NiRh2O4 (Fd-3m)

NiRh2O4 was built from MnRh2O4 (Fd-3m) by replacing Mn by Ni.

VASP relaxed the cell in r2SCAN, with PBE PAW potentials (O, Ni, Rh_pv), a 520 eV cutoff, Gaussian smearing of 0.1 eV. A copy was also relaxed with PBEsol (Quantum ESPRESSO) and the machine-learned potential SevenNet-l3i5.

Computing times, on virtual CPUs of a shared Intel Xeon server
Method | k-points | One run
r2SCAN (VASP) | 7×7×7 | not given
r2SCAN (GPAW) | 7×7×7 | 7.5 min on 8 CPUs
PBEsol (Quantum ESPRESSO) | 7×7×7 | not given
TPSS (VASP) | 7×7×7 | not given
SevenNet-l3i5 | n/a | under 1 s on 1 CPU
One run is the wall time to compute the 14-atom cell from scratch, at fixed geometry with those k-points, plus any analysis of its bands, orbitals and charges, which differs between methods.

r2SCAN tends to overstate a metal's moments. r2SCAN often misses the gap of magnetic compounds like this one. The density of states is a broadened average over interpolated bands, and can be 20% or more from the value at the Fermi level itself. Bulk NiRh2O4 was computed with one antiparallel order, which can lower its symmetry. At its relaxed geometry under PBEsol, the parallel order ends about 120 meV per magnetic atom lower, so the moment, gap and stability given are not the ground state's. That test may not hold for r2SCAN, which finds much larger moments.

Property | Method and value
Formation energy (eV/atom) | r2SCAN gives −0.900, PBEsol gives −0.684
Volume per atom (Å³) | r2SCAN gives 10.91, PBEsol gives 10.72, SevenNet-l3i5 gives 11.42
Density of states within 0.4 eV of E_F (states/eV per atom) | r2SCAN gives 0.58, PBEsol gives 0.71

It has no band gap in r2SCAN, and the states at the Fermi level are mainly Ni d. In GPAW, r2SCAN gives a formation energy of −0.787 eV/atom.

At 0 K, SevenNet-l3i5 finds it unstable against strain.

The crystal is cubic (Fd-3m). Its primitive cell in fractional coordinates:
a, b, c = 6.001, 6.001, 6.001 Å; α, β, γ = 60°, 60°, 60°
O 0.3837 0.8488 0.3837
O 0.3837 0.3837 0.3837
O 0.3837 0.3837 0.8488
O 0.8663 0.8663 0.4012
O 0.8663 0.4012 0.8663
O 0.8488 0.3837 0.3837
O 0.8663 0.8663 0.8663
O 0.4012 0.8663 0.8663
Ni 0 0 0
Ni 0.25 0.25 0.25
Rh 0.625 0.625 0.125
Rh 0.625 0.625 0.625
Rh 0.625 0.125 0.625
Rh 0.125 0.625 0.625